Computed properties of La3NOS2 (C2/m)

The starting structure is a calculated one, made by putting other elements into a structure from the Materials Project or the Crystallography Open Database and relaxing it with the learned potential PET-OMat.

How was it computed?
r2SCAN: meta-GGA DFT (VASP), gave the structure
HSE06: hybrid DFT (VASP), at the r2SCAN geometry
PBEsol: plane-wave DFT (VASP), relaxed for itself

Computing times, on virtual CPUs of a shared Intel Xeon server
Method | k-points | One run
r2SCAN (VASP) | 6×6×3 | 3.2 min on 16 CPUs
PBEsol (VASP) | 6×6×3 | 3.8 min on 8 CPUs
TPSS (VASP) | 6×6×3 | 47 min on 4 CPUs
TASK (VASP) | 6×6×3 | 10 min on 4 CPUs
r2SCANh (VASP) | 3×3×2 | 5.6 min on 16 CPUs
HSE06 (VASP) | 3×3×2 | 4.7 min on 16 CPUs
One run is the wall time to compute the 14-atom cell from scratch, at fixed geometry with those k-points, plus any analysis of its bands, orbitals and charges, which differs between methods.

The formation energy's elemental references include the S8 molecule.

Where are the atoms?
The crystal is monoclinic (C2/m). Its primitive cell in POSCAR format:
La3NOS2
1.0
0 -4.0862 0
-7.9328 2.0431 0.0422
1.3146 0 -9.9747
N O S La
2 2 4 6
Direct
0.8988 0.7976 0.1895
0.1012 0.2024 0.8105
0.5338 0.0676 0.1434
0.4662 0.9324 0.8566
0.7892 0.5783 0.8448
0.2108 0.4217 0.1552
0.6312 0.2623 0.4763
0.3688 0.7377 0.5237
0.9552 0.9104 0.7305
0.0448 0.0896 0.2695
0.7986 0.5972 0.3294
0.2014 0.4028 0.6706
0.6146 0.2292 0.9519
0.3854 0.7708 0.0481

What does the calculation predict?
Property | Method and value
Band gap (eV) | r2SCAN gives 2.29, HSE06 gives 2.95, PBEsol gives 1.82
Formation energy (eV/atom) | r2SCAN gives −2.700, PBEsol gives −2.431
Volume per atom (Å³) | r2SCAN gives 23.08, PBEsol gives 22.25
Harmonic-mean electron mass (m_e) | r2SCAN gives 1.017, PBEsol gives 0.974

In r2SCAN the gap is direct; the conduction edge is mainly La d.

What is known of its stability?
At 0 K, the machine-learned potential MACE-MPA-0+D3(BJ) finds no imaginary vibration in a supercell of 28 atoms.